Relaxed structures: MgIn2O4

In MgIn2O4, one Mg atom in 4 was replaced by Cu or Ag. All runs used one cell of 28 atoms, in which the atoms and the lattice relaxed.

MgIn2O4 (Imma), relaxed in r2SCAN+D4:
{"group": "Imma", "cell": {"a": 6.226, "b": 6.345, "c": 8.823}, "sites": [["In", "4a", 0, 0, 0], ["In", "4e", 0, 0.25, 0.6308], ["Mg", "4c", 0.25, 0.25, 0.25], ["O", "8h", 0, 0.0244, 0.243], ["O", "8i", 0.2358, 0.25, 0.0121]]}

Cu substituting for Mg in MgIn2O4 (Imma), 1 in 4, spin-polarized, relaxed in r2SCAN (doubtful: the k-mesh, or the interpolation on it, may be too coarse):
{"group": "P2/m", "cell": {"a": 6.227, "b": 6.363, "c": 8.859, "beta": 90.23}, "sites": [["Cu", "1b", 0, 0.5, 0], ["In", "2m", 0.2507, 0, 0.88], ["In", "2n", 0.2512, 0.5, 0.6184], ["In", "4o", 0.2488, 0.2503, 0.2497], ["Mg", "1c", 0, 0, 0.5], ["Mg", "1e", 0.5, 0.5, 0], ["Mg", "1g", 0.5, 0, 0.5], ["O", "2m", 0.0139, 0, 0.2622], ["O", "2m", 0.4848, 0, 0.2621], ["O", "2n", 0.0138, 0.5, 0.2397], ["O", "2n", 0.4849, 0.5, 0.2377], ["O", "4o", 0.2502, 0.2259, 0.4925], ["O", "4o", 0.2504, 0.2741, 0.007]]}

Cu substituting for Mg in MgIn2O4 (Imma), 1 in 4, spin-polarized, relaxed in PBEsol:
{"group": "P2/m", "cell": {"a": 6.223, "b": 6.367, "c": 8.858, "beta": 90.27}, "sites": [["Cu", "1b", 0, 0.5, 0], ["In", "2m", 0.2509, 0, 0.8808], ["In", "2n", 0.2511, 0.5, 0.6183], ["In", "4o", 0.2485, 0.2503, 0.2496], ["Mg", "1c", 0, 0, 0.5], ["Mg", "1e", 0.5, 0.5, 0], ["Mg", "1g", 0.5, 0, 0.5], ["O", "2m", 0.0134, 0, 0.2625], ["O", "2m", 0.4849, 0, 0.2621], ["O", "2n", 0.0123, 0.5, 0.2367], ["O", "2n", 0.4849, 0.5, 0.2375], ["O", "4o", 0.2494, 0.2755, 0.0066], ["O", "4o", 0.2498, 0.2257, 0.4926]]}

Ag substituting for Mg in MgIn2O4 (Imma), 1 in 4, spin-polarized, relaxed in r2SCAN:
{"group": "P2/m", "cell": {"a": 6.247, "b": 6.388, "c": 8.99, "beta": 90.09}, "sites": [["Ag", "1b", 0, 0.5, 0], ["In", "2m", 0.2498, 0, 0.8772], ["In", "2n", 0.2525, 0.5, 0.6094], ["In", "4o", 0.2532, 0.2503, 0.2543], ["Mg", "1c", 0, 0, 0.5], ["Mg", "1e", 0.5, 0.5, 0], ["Mg", "1g", 0.5, 0, 0.5], ["O", "2m", 0.0157, 0, 0.2611], ["O", "2m", 0.487, 0, 0.2621], ["O", "2n", 0.0283, 0.5, 0.2725], ["O", "2n", 0.4919, 0.5, 0.238], ["O", "4o", 0.255, 0.2203, 0.493], ["O", "4o", 0.2607, 0.266, 0.012]]}

Ag substituting for Mg in MgIn2O4 (Imma), 1 in 4, spin-polarized, relaxed in PBEsol (doubtful):
{"group": "P2/m", "cell": {"a": 6.222, "b": 6.389, "c": 9.016, "beta": 90.3}, "sites": [["Ag", "1b", 0, 0.5, 0], ["In", "2m", 0.2518, 0, 0.8781], ["In", "2n", 0.2528, 0.5, 0.6084], ["In", "4o", 0.2523, 0.2504, 0.2541], ["Mg", "1c", 0, 0, 0.5], ["Mg", "1e", 0.5, 0.5, 0], ["Mg", "1g", 0.5, 0, 0.5], ["O", "2m", 0.0143, 0, 0.2611], ["O", "2m", 0.4868, 0, 0.2632], ["O", "2n", 0.0263, 0.5, 0.2707], ["O", "2n", 0.4918, 0.5, 0.2377], ["O", "4o", 0.2544, 0.2204, 0.4926], ["O", "4o", 0.2599, 0.2675, 0.0114]]}
